Relaxed structures: Ta2O5

In Ta2O5, one Ta atom in 8 was replaced by Na, Ag or Ir. All runs used one cell of 28 atoms, in which the atoms and the lattice relaxed.

Ta2O5 (C2/c), relaxed in r2SCAN+D3(BJ)-ATM:
{"group": "C2/c", "cell": {"a": 12.8, "b": 4.855, "c": 5.522, "beta": 104.05}, "sites": [["O", "4e", 0, 0.1007, 0.25], ["O", "8f", 0.1096, 0.4441, 0.9723], ["O", "8f", 0.2051, 0.0714, 0.6277], ["Ta", "8f", 0.14, 0.2461, 0.2644]]}

Na substituting for Ta in Ta2O5 (C2/c), 1 in 8, spin-polarized, relaxed in HSE06:
28
Lattice="-6.4985 -2.4262 -0.0768 1.2942 4.923 -5.4413 1.3623 -4.9615 -5.4587" pbc="T T T"
O -1.263 -2.102 -10.114
Ta 0.513 -1.24 -9.662
O -4.152 -3.009 -9.588
O -0.462 0.269 -8.899
O -2.98 -0.206 -8.252
O 0.584 -2.305 -8.112
O -2.099 -2.828 -7.554
Ta -0.324 -3.632 -6.896
O -4.802 -1.865 -6.891
Ta -0.115 1.181 -6.884
Ta -3.053 -1.182 -6.697
O -1.158 -0.324 -6.107
O -0.924 -5.189 -6.042
O -3.753 -4.577 -5.639
O -3.705 0.344 -5.624
O -0.145 2.194 -5.374
O -0.175 -2.644 -5.326
O -2.701 -2.092 -4.826
Ta -0.767 -1.222 -4.189
Ta -3.643 -3.734 -4.135
O -5.509 -3.035 -4.113
Ta -3.711 1.461 -4.129
O -1.997 0.351 -3.45
O -3.96 -0.336 -3.122
O -0.959 -2.224 -2.641
O -3.202 -2.965 -2.106
O -0.013 0.372 -1.597
Na -4.448 -1.353 -1.239

Na substituting for Ta in Ta2O5 (C2/c), 1 in 8, spin-polarized, relaxed in PBEsol:
28
Lattice="-6.492 -2.5047 -0.0591 1.3491 4.9713 -5.4254 1.3141 -4.9568 -5.4205" pbc="T T T"
O -1.32 -2.123 -10.039
Ta 0.426 -1.266 -9.596
O 2.252 -0.558 -9.444
O -0.449 0.299 -8.808
O -2.975 -0.151 -8.207
O 0.528 -2.285 -8.033
O -2.139 -2.797 -7.525
Ta -0.207 -3.759 -6.899
O -4.776 -1.911 -6.851
Ta -0.121 1.187 -6.876
Ta -3.022 -1.242 -6.682
O -1.137 -0.327 -6.093
O -1.23 -5.189 -5.986
O -3.429 -4.565 -5.569
O -3.693 0.306 -5.592
O -0.144 2.26 -5.378
O -0.16 -2.668 -5.322
O -2.676 -2.059 -4.766
Ta -0.764 -1.244 -4.202
O -5.477 -3.06 -4.134
Ta -3.748 1.417 -4.074
Ta -3.638 -3.668 -4.013
O -1.895 0.339 -3.425
O -3.915 -0.328 -3.13
O -0.886 -2.261 -2.644
O -3.155 -2.969 -2.151
Na -4.513 -1.437 -1.306
O -0.027 0.239 -1.347

Na substituting for Ta in Ta2O5 (C2/c), 1 in 8, spin-polarized, relaxed in r2SCAN:
28
Lattice="-6.4883 -2.425 -0.0342 1.3289 4.9175 -5.4285 1.3882 -4.9389 -5.4331" pbc="T T T"
O -1.199 -2.08 -10.065
Ta 0.565 -1.221 -9.607
O -4.096 -2.96 -9.508
O -0.418 0.29 -8.864
O -2.945 -0.205 -8.226
O 0.646 -2.267 -8.032
O -2.045 -2.815 -7.504
Ta -0.242 -3.62 -6.844
O -4.761 -1.892 -6.843
Ta -0.087 1.18 -6.827
Ta -3.013 -1.206 -6.675
O -1.124 -0.333 -6.075
O -0.91 -5.189 -6.016
O -3.734 -4.543 -5.614
O -3.68 0.35 -5.619
O -0.141 -2.644 -5.255
O -0.085 2.175 -5.298
O -2.671 -2.068 -4.776
Ta -3.617 -3.706 -4.092
Ta -0.743 -1.197 -4.137
Ta -3.688 1.453 -4.112
O -5.473 -2.986 -4.04
O -1.942 0.372 -3.43
O -3.954 -0.335 -3.14
O -0.935 -2.201 -2.579
O -3.174 -2.958 -2.068
O -0.006 0.323 -1.514
Na -4.427 -1.334 -1.247

Na substituting for Ta in Ta2O5 (C2/c), 1 in 8, spin-polarized, relaxed in r2SCAN+D3(BJ)-ATM:
28
Lattice="-6.4776 -2.4182 -0.0133 1.3445 4.9025 -5.4102 1.4014 -4.9203 -5.4123" pbc="T T T"
O -1.165 -2.065 -10.021
Ta 0.597 -1.213 -9.561
O -4.06 -2.933 -9.451
O -0.393 0.296 -8.821
O -2.923 -0.211 -8.2
O 0.678 -2.256 -7.983
O -2.015 -2.808 -7.464
Ta -0.217 -3.608 -6.802
O -4.732 -1.901 -6.798
Ta -0.063 1.173 -6.789
Ta -2.988 -1.204 -6.646
O -0.896 -5.179 -5.989
O -1.106 -0.337 -6.045
O -3.723 -4.518 -5.596
O -3.663 0.357 -5.606
O -0.06 2.16 -5.253
O -0.12 -2.64 -5.209
O -2.648 -2.056 -4.743
Ta -3.602 -3.69 -4.069
Ta -0.727 -1.185 -4.101
Ta -3.669 1.452 -4.093
O -5.45 -2.958 -4.004
O -1.933 0.373 -3.409
O -3.945 -0.346 -3.14
O -0.921 -2.188 -2.544
O -3.165 -2.948 -2.041
O 0.004 0.312 -1.51
Na -4.415 -1.322 -1.24

Ag substituting for Ta in Ta2O5 (C2/c), 1 in 8, relaxed in HSE06:
28
Lattice="-6.4014 -2.433 -0.0427 1.3279 4.8687 -5.3496 1.3192 -4.841 -5.3266" pbc="T T T"
O -1.326 -2.03 -9.984
Ta 0.528 -1.142 -9.435
O 2.291 -0.476 -9.345
O -0.483 0.385 -8.703
O -2.978 -0.235 -8.187
O 0.547 -2.112 -7.864
O -1.959 -2.75 -7.376
Ta -0.003 -3.641 -6.829
Ta -0.126 1.229 -6.769
O 1.65 0.548 -6.685
Ta -2.972 -1.196 -6.629
O -1.115 -5.192 -6.02
O -1.127 -0.332 -6.05
O -3.668 -4.547 -5.532
O -3.618 0.266 -5.482
O -0.129 -2.714 -5.232
O -0.147 2.182 -5.211
O -2.622 -2.076 -4.699
Ta -0.794 -1.235 -4.134
O 0.975 -0.5 -4.062
Ta -3.669 -3.582 -3.926
Ta -3.69 1.135 -3.852
O -1.777 0.346 -3.355
O -4.354 -0.338 -2.87
O -0.785 -2.146 -2.547
O -3.294 -2.786 -2.043
O -6.002 -1.943 -1.4
Ag -4.193 -1.203 -1.131

Ag substituting for Ta in Ta2O5 (C2/c), 1 in 8, relaxed in PBEsol:
28
Lattice="-6.4072 -2.4293 -0.0354 1.3334 4.8657 -5.3402 1.3301 -4.8431 -5.3205" pbc="T T T"
O -1.314 -2.037 -9.933
Ta 0.54 -1.138 -9.408
O 2.305 -0.457 -9.329
O -0.478 0.392 -8.691
O -2.976 -0.238 -8.179
O 0.567 -2.116 -7.836
O -1.949 -2.761 -7.353
Ta 0.003 -3.662 -6.808
Ta -0.116 1.224 -6.757
O 1.661 0.525 -6.674
Ta -2.965 -1.206 -6.616
O -1.092 -5.186 -6.003
O -1.125 -0.339 -6.045
O -3.672 -4.539 -5.523
O -3.625 0.268 -5.483
O -0.112 -2.703 -5.215
O -0.142 2.186 -5.194
O -2.611 -2.065 -4.682
Ta -0.785 -1.217 -4.124
O 0.981 -0.472 -4.056
Ta -3.666 -3.574 -3.927
Ta -3.689 1.149 -3.846
O -1.777 0.355 -3.356
O -4.356 -0.35 -2.9
O -0.775 -2.144 -2.533
O -3.29 -2.814 -2.029
O -6.021 -1.977 -1.395
Ag -4.195 -1.213 -1.134

Ag substituting for Ta in Ta2O5 (C2/c), 1 in 8, relaxed in r2SCAN:
28
Lattice="-6.4103 -2.4288 -0.029 1.3391 4.8657 -5.3462 1.3363 -4.8427 -5.3259" pbc="T T T"
O -1.303 -2.034 -9.947
Ta 0.554 -1.139 -9.413
O 2.317 -0.458 -9.34
O -0.465 0.389 -8.698
O -2.972 -0.245 -8.194
O 0.577 -2.106 -7.835
O -1.949 -2.76 -7.36
Ta 0.014 -3.648 -6.808
Ta -0.107 1.224 -6.752
O 1.669 0.526 -6.68
Ta -2.962 -1.201 -6.628
O -1.084 -5.185 -6.007
O -1.118 -0.338 -6.046
O -3.674 -4.529 -5.537
O -3.623 0.276 -5.493
O -0.105 -2.712 -5.207
O -0.132 2.177 -5.188
O -2.61 -2.067 -4.684
Ta -0.782 -1.224 -4.115
O 0.985 -0.477 -4.059
Ta -3.667 -3.575 -3.93
Ta -3.688 1.144 -3.854
O -1.774 0.353 -3.352
O -4.361 -0.354 -2.907
O -0.771 -2.138 -2.523
O -3.288 -2.811 -2.03
O -6.024 -1.978 -1.39
Ag -4.198 -1.209 -1.135

Ag substituting for Ta in Ta2O5 (C2/c), 1 in 8, relaxed in r2SCAN+D3(BJ)-ATM:
28
Lattice="-6.3996 -2.4226 -0.0176 1.3467 4.8522 -5.3314 1.3435 -4.8303 -5.3122" pbc="T T T"
O -1.282 -2.028 -9.915
Ta 0.572 -1.135 -9.378
O 2.331 -0.444 -9.316
O -0.451 0.391 -8.669
O -2.958 -0.251 -8.178
O 0.595 -2.095 -7.797
O -1.929 -2.757 -7.332
Ta 0.026 -3.64 -6.781
O 1.677 0.512 -6.663
Ta -0.094 1.22 -6.724
Ta -2.947 -1.201 -6.608
O -1.072 -5.176 -5.988
O -1.107 -0.342 -6.026
O -3.662 -4.514 -5.527
O -3.612 0.28 -5.484
O -0.092 -2.712 -5.176
O -0.118 2.165 -5.156
O -2.597 -2.059 -4.665
Ta -0.772 -1.22 -4.096
O 0.989 -0.464 -4.05
Ta -3.656 -3.565 -3.918
Ta -3.675 1.141 -3.843
O -1.767 0.356 -3.34
O -4.352 -0.358 -2.9
O -0.762 -2.125 -2.498
O -3.279 -2.805 -2.017
O -6.009 -1.983 -1.377
Ag -4.191 -1.207 -1.129

Ir substituting for Ta in Ta2O5 (C2/c), 1 in 8, spin-polarized, relaxed in HSE06:
28
Lattice="-6.4093 -2.4736 -0.0356 1.3583 4.8892 -5.3457 1.305 -4.8646 -5.3365" pbc="T T T"
Ta 0.591 -1.159 -9.435
O -4.059 -2.989 -9.336
O -0.459 0.34 -8.707
O -2.97 -0.269 -8.17
O 0.529 -2.18 -7.91
O -1.974 -2.789 -7.369
Ta -0.032 -3.709 -6.81
Ta -0.159 1.221 -6.776
O 1.644 0.556 -6.691
Ta -2.988 -1.261 -6.629
O -1.144 -0.347 -6.04
O -3.647 -4.61 -5.491
O -3.631 0.239 -5.456
O -0.134 -2.736 -5.227
O -0.142 2.177 -5.211
O -2.652 -2.101 -4.692
O -2.629 2.804 -4.731
Ta -0.792 -1.277 -4.146
O 0.951 -0.502 -4.035
Ta -3.541 1.268 -3.958
Ta -3.687 -3.637 -3.929
O -1.814 0.331 -3.357
O -4.272 -0.323 -2.744
O -0.813 -2.176 -2.555
O -3.307 -2.812 -2.044
O -6.008 -1.922 -1.375
Ir -4.2 -1.187 -1.189
O -2.409 -0.372 -0.698

Ir substituting for Ta in Ta2O5 (C2/c), 1 in 8, spin-polarized, relaxed in PBEsol:
28
Lattice="-6.4107 -2.4574 -0.0389 1.3513 4.8686 -5.3244 1.3109 -4.8544 -5.3214" pbc="T T T"
Ta 0.563 -1.165 -9.402
O -4.084 -2.947 -9.335
O -0.476 0.349 -8.686
O -2.983 -0.267 -8.163
O 0.55 -2.166 -7.86
O -1.947 -2.78 -7.331
Ta -0.036 -3.709 -6.789
Ta -0.142 1.201 -6.756
O 1.648 0.515 -6.668
Ta -2.984 -1.257 -6.609
O -1.146 -0.357 -6.036
O -3.649 -4.598 -5.49
O -3.637 0.24 -5.468
O -0.121 -2.729 -5.202
O -0.143 2.167 -5.188
O -2.643 -2.084 -4.67
O -2.635 2.781 -4.688
Ta -0.786 -1.25 -4.134
O 0.956 -0.469 -4.029
Ta -3.687 -3.605 -3.92
Ta -3.607 1.201 -3.899
O -1.79 0.341 -3.359
O -4.271 -0.306 -2.769
O -0.805 -2.168 -2.537
O -3.314 -2.792 -2.027
O -5.995 -1.912 -1.373
Ir -4.203 -1.206 -1.158
O -2.424 -0.375 -0.72

Ir substituting for Ta in Ta2O5 (C2/c), 1 in 8, spin-polarized, relaxed in r2SCAN:
28
Lattice="-6.4163 -2.4679 -0.0227 1.3701 4.8786 -5.3319 1.3201 -4.861 -5.3282" pbc="T T T"
Ta 0.61 -1.158 -9.401
O -4.047 -2.961 -9.315
O -0.445 0.341 -8.688
O -2.967 -0.284 -8.17
O 0.565 -2.169 -7.863
O -1.95 -2.792 -7.339
Ta -0.017 -3.709 -6.783
O 1.662 0.524 -6.676
Ta -0.137 1.208 -6.745
Ta -2.977 -1.268 -6.618
O -1.134 -0.358 -6.029
O -3.652 -4.596 -5.496
O -3.631 0.248 -5.467
O -0.111 -2.741 -5.19
O -0.125 2.162 -5.174
O -2.643 -2.091 -4.668
O -2.62 2.8 -4.699
Ta -0.78 -1.269 -4.122
O 0.96 -0.476 -4.027
Ta -3.687 -3.624 -3.921
Ta -3.555 1.248 -3.941
O -1.8 0.338 -3.351
O -4.273 -0.325 -2.765
O -0.8 -2.166 -2.522
O -3.307 -2.819 -2.028
O -6.009 -1.942 -1.356
Ir -4.208 -1.193 -1.181
O -2.41 -0.372 -0.697

Ir substituting for Ta in Ta2O5 (C2/c), 1 in 8, spin-polarized, relaxed in r2SCAN+D3(BJ)-ATM:
28
Lattice="-6.4067 -2.4615 -0.0117 1.3772 4.8659 -5.3176 1.3275 -4.8489 -5.3143" pbc="T T T"
Ta 0.626 -1.154 -9.367
O -4.025 -2.942 -9.281
O -0.432 0.344 -8.661
O -2.953 -0.289 -8.154
O 0.583 -2.157 -7.825
O -1.931 -2.789 -7.312
Ta -0.004 -3.701 -6.757
O 1.671 0.51 -6.659
Ta -0.123 1.204 -6.718
Ta -2.962 -1.266 -6.598
O -1.124 -0.361 -6.009
O -3.641 -4.58 -5.486
O -3.622 0.251 -5.458
O -0.098 -2.741 -5.16
O -0.111 2.151 -5.143
O -2.605 2.796 -4.679
O -2.629 -2.083 -4.648
Ta -0.769 -1.265 -4.102
O 0.965 -0.463 -4.018
Ta -3.677 -3.613 -3.909
Ta -3.546 1.244 -3.927
O -1.791 0.34 -3.339
O -4.265 -0.329 -2.762
O -0.791 -2.155 -2.498
O -3.299 -2.815 -2.015
O -5.996 -1.947 -1.343
Ir -4.201 -1.192 -1.176
O -2.406 -0.374 -0.692
